Relaxed structures: Si5GeN8

In Si5GeN8, one N atom in 16 (site 8 of 8) was replaced by C or O. All runs used one cell of 28 atoms, in which the atoms and the lattice relaxed.

C substituting for N (site 8 of 8) in Si5GeN8 (Cc), 1 in 16, spin-polarized, relaxed in r2SCAN (VASP):
28
Lattice="-5.709 -0.0159 0.021 -0.054 -0.0448 -7.8172 0.008 -6.8001 3.8699" pbc="T T T"
Si -0.093 -0.609 -6.174
N -0.17 -2.354 -6.147
Ge -1.796 -2.952 -5.495
N -1.559 -0.109 -5.346
Si -0.112 -5.149 -4.284
N -2.984 -6.845 -3.931
N -0.085 -6.835 -3.942
N -2.103 -2.266 -3.817
Si -1.754 -0.571 -3.667
N -0.203 -0.297 -2.878
N -0.234 -4.212 -2.844
Si -1.741 -3.403 -2.556
Si -2.95 -6.283 -2.294
N -2.993 -4.557 -2.26
Ge -4.596 -3.897 -1.632
N -4.406 -6.79 -1.45
Si -0.049 -1.105 -1.332
C -1.499 -2.199 -1.214
N -4.362 -2.107 -1.233
Si -2.973 -1.703 -0.297
N -4.935 -4.572 0.042
Si -4.6 -6.268 0.209
N -3.041 -6.503 1.009
N -3.116 -2.64 1.149
Si -4.601 -3.511 1.365
Si -2.928 -5.683 2.559
N -4.364 -4.684 2.635
N -1.514 -4.705 2.671

C substituting for N (site 8 of 8) in Si5GeN8 (Cc), 1 in 16, spin-polarized, relaxed in PBEsol (VASP):
28
Lattice="-5.7217 -0.0171 0.0224 -0.0523 -0.0464 -7.8332 0.0057 -6.8197 3.8766" pbc="T T T"
N -0.175 -2.361 -6.164
Si -0.092 -0.61 -6.185
Ge -1.8 -2.955 -5.507
N -1.561 -0.116 -5.352
Si -0.11 -5.165 -4.296
N -0.082 -6.857 -3.951
N -2.989 -6.867 -3.94
N -2.112 -2.275 -3.827
Si -1.757 -0.579 -3.665
N -0.203 -0.293 -2.88
N -0.233 -4.23 -2.849
Si -1.746 -3.419 -2.564
Si -2.958 -6.305 -2.296
N -3.004 -4.574 -2.268
Ge -4.607 -3.914 -1.638
N -4.416 -6.81 -1.449
Si -0.05 -1.112 -1.334
C -1.501 -2.209 -1.222
N -4.37 -2.123 -1.235
Si -2.974 -1.709 -0.301
N -4.949 -4.585 0.038
Si -4.612 -6.283 0.216
N -3.05 -6.525 1.015
N -3.124 -2.641 1.156
Si -4.614 -3.517 1.361
Si -2.935 -5.698 2.564
N -4.375 -4.698 2.633
N -1.52 -4.71 2.678

O substituting for N (site 8 of 8) in Si5GeN8 (Cc), 1 in 16, relaxed in r2SCAN (VASP):
28
Lattice="-5.698 -0.036 -0.0101 -0.0964 -0.0164 -7.8243 0.005 -6.8007 3.8984" pbc="T T T"
Si -0.109 -0.589 -6.17
N -0.18 -2.32 -6.142
Ge -1.821 -2.927 -5.508
N -1.582 -0.092 -5.357
N -4.435 -4.693 -5.166
Si -0.147 -5.093 -4.236
N -0.107 -6.79 -3.905
N -2.154 -2.243 -3.806
Si -1.785 -0.556 -3.681
N -0.233 -0.304 -2.88
N -0.321 -4.157 -2.79
Si -1.839 -3.375 -2.563
Si -2.973 -6.29 -2.308
N -3.049 -4.562 -2.287
Ge -4.651 -3.926 -1.62
N -4.417 -6.798 -1.447
N -4.376 -2.123 -1.271
Si -0.031 -1.049 -1.328
O -1.515 -2.172 -1.229
Si -2.976 -1.744 -0.348
N -2.876 -0.053 -0.027
N -4.97 -4.591 0.06
Si -4.617 -6.278 0.213
N -3.065 -6.495 1.022
N -3.072 -2.695 1.078
Si -4.574 -3.531 1.363
Si -2.911 -5.689 2.57
N -1.494 -4.714 2.686

O substituting for N (site 8 of 8) in Si5GeN8 (Cc), 1 in 16, relaxed in PBEsol (VASP):
28
Lattice="-5.71 -0.0361 -0.0075 -0.093 -0.0157 -7.8432 0.0032 -6.82 3.9084" pbc="T T T"
N -0.183 -2.324 -6.158
Si -0.106 -0.587 -6.183
Ge -1.821 -2.929 -5.521
N -1.584 -0.093 -5.367
Si -0.139 -5.107 -4.246
N -0.1 -6.809 -3.914
N -2.161 -2.251 -3.823
Si -1.788 -0.56 -3.686
N -0.235 -0.301 -2.883
N -0.318 -4.174 -2.793
Si -1.843 -3.388 -2.576
Si -2.98 -6.308 -2.312
N -3.059 -4.574 -2.293
Ge -4.66 -3.943 -1.621
N -4.426 -6.812 -1.444
N -4.384 -2.138 -1.273
Si -0.032 -1.057 -1.33
O -1.515 -2.19 -1.234
Si -2.98 -1.749 -0.35
N -2.879 -0.052 -0.027
N -4.984 -4.601 0.06
Si -4.629 -6.292 0.223
N -3.073 -6.517 1.031
N -3.079 -2.694 1.089
Si -4.585 -3.535 1.364
Si -2.915 -5.703 2.579
N -4.346 -4.688 2.663
N -1.496 -4.719 2.696
